Relaxed structures: YSc2InN4

Biaxial strain was applied to YSc2InN4 in the (001) plane. Positive strain is tensile. The atoms and the rest of the lattice relaxed, so that the only stress is the imposed one.

YSc2InN4 (I-4m2), -0.8% biaxial strain in the (001) plane, relaxed in r2SCAN (VASP):
{"group": "I-4m2", "cell": {"a": 4.625, "c": 9.346}, "sites": [["In", "2d", 0, 0.5, 0.75], ["N", "4e", 0, 0, 0.2585], ["N", "4f", 0, 0.5, 0.0115], ["Sc", "2b", 0, 0, 0.5], ["Sc", "2c", 0, 0.5, 0.25], ["Y", "2a", 0, 0, 0]]}

YSc2InN4 (I-4m2), -0.8% biaxial strain in the (001) plane, relaxed in PBEsol (Quantum ESPRESSO):
{"group": "I-4m2", "cell": {"a": 4.586, "c": 9.282}, "sites": [["In", "2d", 0, 0.5, 0.75], ["N", "4e", 0, 0, 0.2587], ["N", "4f", 0, 0.5, 0.013], ["Sc", "2b", 0, 0, 0.5], ["Sc", "2c", 0, 0.5, 0.25], ["Y", "2a", 0, 0, 0]]}

YSc2InN4 (I-4m2), -1.6% biaxial strain in the (001) plane, relaxed in r2SCAN (VASP):
{"group": "I-4m2", "cell": {"a": 4.587, "c": 9.401}, "sites": [["In", "2d", 0, 0.5, 0.75], ["N", "4e", 0, 0, 0.2585], ["N", "4f", 0, 0.5, 0.0123], ["Sc", "2b", 0, 0, 0.5], ["Sc", "2c", 0, 0.5, 0.25], ["Y", "2a", 0, 0, 0]]}

YSc2InN4 (I-4m2), -1.6% biaxial strain in the (001) plane, relaxed in PBEsol (Quantum ESPRESSO):
{"group": "I-4m2", "cell": {"a": 4.549, "c": 9.335}, "sites": [["In", "2d", 0, 0.5, 0.75], ["N", "4e", 0, 0, 0.2587], ["N", "4f", 0, 0.5, 0.0139], ["Sc", "2b", 0, 0, 0.5], ["Sc", "2c", 0, 0.5, 0.25], ["Y", "2a", 0, 0, 0]]}

YSc2InN4 (I-4m2), -2.4% biaxial strain in the (001) plane, relaxed in r2SCAN (VASP):
{"group": "I-4m2", "cell": {"a": 4.55, "c": 9.458}, "sites": [["In", "2d", 0, 0.5, 0.75], ["N", "4e", 0, 0, 0.2584], ["N", "4f", 0, 0.5, 0.0133], ["Sc", "2b", 0, 0, 0.5], ["Sc", "2c", 0, 0.5, 0.25], ["Y", "2a", 0, 0, 0]]}

YSc2InN4 (I-4m2), -2.4% biaxial strain in the (001) plane, relaxed in PBEsol (Quantum ESPRESSO):
{"group": "I-4m2", "cell": {"a": 4.512, "c": 9.39}, "sites": [["In", "2d", 0, 0.5, 0.75], ["N", "4e", 0, 0, 0.2586], ["N", "4f", 0, 0.5, 0.0149], ["Sc", "2b", 0, 0, 0.5], ["Sc", "2c", 0, 0.5, 0.25], ["Y", "2a", 0, 0, 0]]}

YSc2InN4 (I-4m2), -2.4% biaxial strain in the (001) plane, other dimensions held, relaxed in r2SCAN (VASP):
{"group": "I-4m2", "cell": {"a": 4.55, "c": 9.294}, "sites": [["In", "2d", 0, 0.5, 0.75], ["N", "4e", 0, 0, 0.2585], ["N", "4f", 0, 0.5, 0.012], ["Sc", "2b", 0, 0, 0.5], ["Sc", "2c", 0, 0.5, 0.25], ["Y", "2a", 0, 0, 0]]}

YSc2InN4 (I-4m2), -2.4% biaxial strain in the (001) plane, other dimensions held, relaxed in PBEsol (Quantum ESPRESSO):
{"group": "I-4m2", "cell": {"a": 4.512, "c": 9.232}, "sites": [["In", "2d", 0, 0.5, 0.75], ["N", "4e", 0, 0, 0.2587], ["N", "4f", 0, 0.5, 0.0136], ["Sc", "2b", 0, 0, 0.5], ["Sc", "2c", 0, 0.5, 0.25], ["Y", "2a", 0, 0, 0]]}
